Relaxed structures: Rb4Pd3Ni3S8

Biaxial strain was applied to Rb4Pd3Ni3S8 in the (001) plane. Positive strain is tensile. Indices refer to the conventional cell of the ordered crystal (C2). The atoms and the rest of the lattice relaxed, so that the only stress is the imposed one.

Rb4Pd3Ni3S8 (C2), -1% biaxial strain in the (001) plane, relaxed in r2SCAN:
{"group": "C2", "cell": {"a": 5.819, "b": 26.993, "c": 6.06, "beta": 117.54}, "sites": [["Ni", "2a", 0, 0.2493, 0], ["Ni", "2b", 0, 0.0005, 0.5], ["Ni", "2b", 0, 0.4999, 0.5], ["Pd", "2a", 0, 0.0003, 0], ["Pd", "2a", 0, 0.7499, 0], ["Pd", "2b", 0, 0.2495, 0.5], ["Rb", "2a", 0, 0.421, 0], ["Rb", "2a", 0, 0.5802, 0], ["Rb", "2b", 0, 0.6694, 0.5], ["Rb", "2b", 0, 0.8311, 0.5], ["S", "4c", 0.1503, 0.3054, 0.8353], ["S", "4c", 0.1554, 0.1936, 0.8361], ["S", "4c", 0.1742, 0.9466, 0.3479], ["S", "4c", 0.179, 0.0538, 0.3486]]}

Rb4Pd3Ni3S8 (C2), -1% biaxial strain in the (001) plane, relaxed in PBE:
{"group": "C2", "cell": {"a": 5.881, "b": 27.569, "c": 6.126, "beta": 117.53}, "sites": [["Ni", "2a", 0, 0.2493, 0], ["Ni", "2b", 0, 0.0006, 0.5], ["Ni", "2b", 0, 0.4996, 0.5], ["Pd", "2a", 0, 0.0002, 0], ["Pd", "2a", 0, 0.7502, 0], ["Pd", "2b", 0, 0.2497, 0.5], ["Rb", "2a", 0, 0.4218, 0], ["Rb", "2a", 0, 0.5789, 0], ["Rb", "2b", 0, 0.6705, 0.5], ["Rb", "2b", 0, 0.8302, 0.5], ["S", "4c", 0.1496, 0.3042, 0.8357], ["S", "4c", 0.1557, 0.1951, 0.8362], ["S", "4c", 0.1737, 0.9478, 0.3481], ["S", "4c", 0.1797, 0.0525, 0.3486]]}

Rb4Pd3Ni3S8 (C2), -1% biaxial strain in the (001) plane, relaxed in r2SCAN+rVV10:
{"group": "C2", "cell": {"a": 5.791, "b": 26.357, "c": 6.021, "beta": 117.58}, "sites": [["Ni", "2a", 0, 0.2493, 0], ["Ni", "2b", 0, 0.0005, 0.5], ["Ni", "2b", 0, 0.5, 0.5], ["Pd", "2a", 0, 0.0004, 0], ["Pd", "2a", 0, 0.7498, 0], ["Pd", "2b", 0, 0.2494, 0.5], ["Rb", "2a", 0, 0.4214, 0], ["Rb", "2a", 0, 0.5801, 0], ["Rb", "2b", 0, 0.6696, 0.5], ["Rb", "2b", 0, 0.8309, 0.5], ["S", "4c", 0.151, 0.3068, 0.8355], ["S", "4c", 0.155, 0.192, 0.8363], ["S", "4c", 0.1748, 0.9452, 0.3481], ["S", "4c", 0.1785, 0.0553, 0.3488]]}

Rb4Pd3Ni3S8 (C2), +1% biaxial strain in the (001) plane, relaxed in r2SCAN:
{"group": "C2", "cell": {"a": 5.936, "b": 27.538, "c": 6.015, "beta": 118.39}, "sites": [["Ni", "2a", 0, 0.2494, 0], ["Ni", "2b", 0, 0.0005, 0.5], ["Ni", "2b", 0, 0.4998, 0.5], ["Pd", "2a", 0, 0.0002, 0], ["Pd", "2a", 0, 0.7501, 0], ["Pd", "2b", 0, 0.2496, 0.5], ["Rb", "2a", 0, 0.4213, 0], ["Rb", "2a", 0, 0.5795, 0], ["Rb", "2b", 0, 0.6701, 0.5], ["Rb", "2b", 0, 0.8304, 0.5], ["S", "4c", 0.153, 0.3044, 0.8406], ["S", "4c", 0.1587, 0.1949, 0.8414], ["S", "4c", 0.1766, 0.9476, 0.3533], ["S", "4c", 0.1819, 0.0527, 0.3539]]}

Rb4Pd3Ni3S8 (C2), +1% biaxial strain in the (001) plane, relaxed in PBE:
{"group": "C2", "cell": {"a": 6.0, "b": 28.126, "c": 6.083, "beta": 118.39}, "sites": [["Ni", "2a", 0, 0.2495, 0], ["Ni", "2b", 0, 0.0004, 0.5], ["Ni", "2b", 0, 0.4995, 0.5], ["Pd", "2a", 0, 0, 0], ["Pd", "2a", 0, 0.7504, 0], ["Pd", "2b", 0, 0.2499, 0.5], ["Rb", "2a", 0, 0.4225, 0], ["Rb", "2a", 0, 0.5776, 0], ["Rb", "2b", 0, 0.6717, 0.5], ["Rb", "2b", 0, 0.8291, 0.5], ["S", "4c", 0.1523, 0.3033, 0.8409], ["S", "4c", 0.1587, 0.1964, 0.8414], ["S", "4c", 0.1761, 0.9487, 0.3535], ["S", "4c", 0.1825, 0.0512, 0.354]]}

Rb4Pd3Ni3S8 (C2), +1% biaxial strain in the (001) plane, relaxed in r2SCAN+rVV10:
{"group": "C2", "cell": {"a": 5.908, "b": 26.889, "c": 5.977, "beta": 118.45}, "sites": [["Ni", "2a", 0, 0.2493, 0], ["Ni", "2b", 0, 0.0006, 0.5], ["Ni", "2b", 0, 0.4999, 0.5], ["Pd", "2a", 0, 0.0003, 0], ["Pd", "2a", 0, 0.7499, 0], ["Pd", "2b", 0, 0.2494, 0.5], ["Rb", "2a", 0, 0.4214, 0], ["Rb", "2a", 0, 0.5799, 0], ["Rb", "2b", 0, 0.6697, 0.5], ["Rb", "2b", 0, 0.8307, 0.5], ["S", "4c", 0.1535, 0.3057, 0.8408], ["S", "4c", 0.1583, 0.1931, 0.8415], ["S", "4c", 0.1769, 0.9463, 0.3534], ["S", "4c", 0.1815, 0.0542, 0.354]]}

Rb4Pd3Ni3S8 (C2), +2% biaxial strain in the (001) plane, relaxed in r2SCAN:
{"group": "C2", "cell": {"a": 5.995, "b": 27.811, "c": 5.997, "beta": 118.79}, "sites": [["Ni", "2a", 0, 0.2495, 0], ["Ni", "2b", 0, 0.0005, 0.5], ["Ni", "2b", 0, 0.4997, 0.5], ["Pd", "2a", 0, 0.0001, 0], ["Pd", "2a", 0, 0.7502, 0], ["Pd", "2b", 0, 0.2497, 0.5], ["Rb", "2a", 0, 0.4215, 0], ["Rb", "2a", 0, 0.579, 0], ["Rb", "2b", 0, 0.6705, 0.5], ["Rb", "2b", 0, 0.8301, 0.5], ["S", "4c", 0.1543, 0.3039, 0.8432], ["S", "4c", 0.1602, 0.1955, 0.8439], ["S", "4c", 0.1778, 0.9481, 0.3559], ["S", "4c", 0.1833, 0.052, 0.3564]]}

Rb4Pd3Ni3S8 (C2), +2% biaxial strain in the (001) plane, relaxed in PBE:
{"group": "C2", "cell": {"a": 6.059, "b": 28.405, "c": 6.066, "beta": 118.79}, "sites": [["Ni", "2a", 0, 0.2496, 0], ["Ni", "2b", 0, 0.0004, 0.5], ["Ni", "2b", 0, 0.4994, 0.5], ["Pd", "2a", 0, 0.7505, 0], ["Pd", "2a", 0, 0.9999, 0], ["Pd", "2b", 0, 0.25, 0.5], ["Rb", "2a", 0, 0.4228, 0], ["Rb", "2a", 0, 0.5769, 0], ["Rb", "2b", 0, 0.6724, 0.5], ["Rb", "2b", 0, 0.8285, 0.5], ["S", "4c", 0.1537, 0.3028, 0.8435], ["S", "4c", 0.1602, 0.1971, 0.8439], ["S", "4c", 0.1774, 0.9492, 0.3562], ["S", "4c", 0.1838, 0.0506, 0.3566]]}

Rb4Pd3Ni3S8 (C2), +2% biaxial strain in the (001) plane, relaxed in r2SCAN+rVV10:
{"group": "C2", "cell": {"a": 5.966, "b": 27.155, "c": 5.958, "beta": 118.84}, "sites": [["Ni", "2a", 0, 0.2493, 0], ["Ni", "2b", 0, 0.0006, 0.5], ["Ni", "2b", 0, 0.4999, 0.5], ["Pd", "2a", 0, 0.0003, 0], ["Pd", "2a", 0, 0.7499, 0], ["Pd", "2b", 0, 0.2495, 0.5], ["Rb", "2a", 0, 0.4214, 0], ["Rb", "2a", 0, 0.5797, 0], ["Rb", "2b", 0, 0.6699, 0.5], ["Rb", "2b", 0, 0.8305, 0.5], ["S", "4c", 0.1548, 0.3052, 0.8433], ["S", "4c", 0.16, 0.1938, 0.844], ["S", "4c", 0.1781, 0.9468, 0.356], ["S", "4c", 0.183, 0.0537, 0.3566]]}

Rb4Pd3Ni3S8 (C2), +2% biaxial strain in the (001) plane, other dimensions held, relaxed in r2SCAN:
{"group": "C2", "cell": {"a": 5.995, "b": 27.811, "c": 6.062, "beta": 118.45}, "sites": [["Ni", "2a", 0, 0.2495, 0], ["Ni", "2b", 0, 0.0005, 0.5], ["Ni", "2b", 0, 0.4997, 0.5], ["Pd", "2a", 0, 0.0001, 0], ["Pd", "2a", 0, 0.7502, 0], ["Pd", "2b", 0, 0.2497, 0.5], ["Rb", "2a", 0, 0.4217, 0], ["Rb", "2a", 0, 0.5787, 0], ["Rb", "2b", 0, 0.6708, 0.5], ["Rb", "2b", 0, 0.8299, 0.5], ["S", "4c", 0.1529, 0.3036, 0.8411], ["S", "4c", 0.1591, 0.1959, 0.8419], ["S", "4c", 0.1766, 0.9484, 0.3539], ["S", "4c", 0.1825, 0.0518, 0.3544]]}

Rb4Pd3Ni3S8 (C2), +2% biaxial strain in the (001) plane, other dimensions held, relaxed in PBE:
{"group": "C2", "cell": {"a": 6.059, "b": 28.405, "c": 6.13, "beta": 118.44}, "sites": [["Ni", "2a", 0, 0.2497, 0], ["Ni", "2b", 0, 0.0003, 0.5], ["Ni", "2b", 0, 0.4993, 0.5], ["Pd", "2a", 0, 0.7506, 0], ["Pd", "2a", 0, 0.9999, 0], ["Pd", "2b", 0, 0.2501, 0.5], ["Rb", "2a", 0, 0.423, 0], ["Rb", "2a", 0, 0.5765, 0], ["Rb", "2b", 0, 0.6727, 0.5], ["Rb", "2b", 0, 0.8283, 0.5], ["S", "4c", 0.1525, 0.3026, 0.8415], ["S", "4c", 0.1591, 0.1975, 0.8419], ["S", "4c", 0.1763, 0.9494, 0.3541], ["S", "4c", 0.1829, 0.0503, 0.3545]]}

Rb4Pd3Ni3S8 (C2), +2% biaxial strain in the (001) plane, other dimensions held, relaxed in r2SCAN+rVV10:
{"group": "C2", "cell": {"a": 5.966, "b": 27.155, "c": 6.024, "beta": 118.48}, "sites": [["Ni", "2a", 0, 0.2492, 0], ["Ni", "2b", 0, 0.0006, 0.5], ["Ni", "2b", 0, 0.4998, 0.5], ["Pd", "2a", 0, 0.0003, 0], ["Pd", "2a", 0, 0.75, 0], ["Pd", "2b", 0, 0.2495, 0.5], ["Rb", "2a", 0, 0.4216, 0], ["Rb", "2a", 0, 0.5796, 0], ["Rb", "2b", 0, 0.6702, 0.5], ["Rb", "2b", 0, 0.8304, 0.5], ["S", "4c", 0.1534, 0.3049, 0.8412], ["S", "4c", 0.159, 0.1941, 0.842], ["S", "4c", 0.1769, 0.9471, 0.3539], ["S", "4c", 0.1822, 0.0534, 0.3545]]}
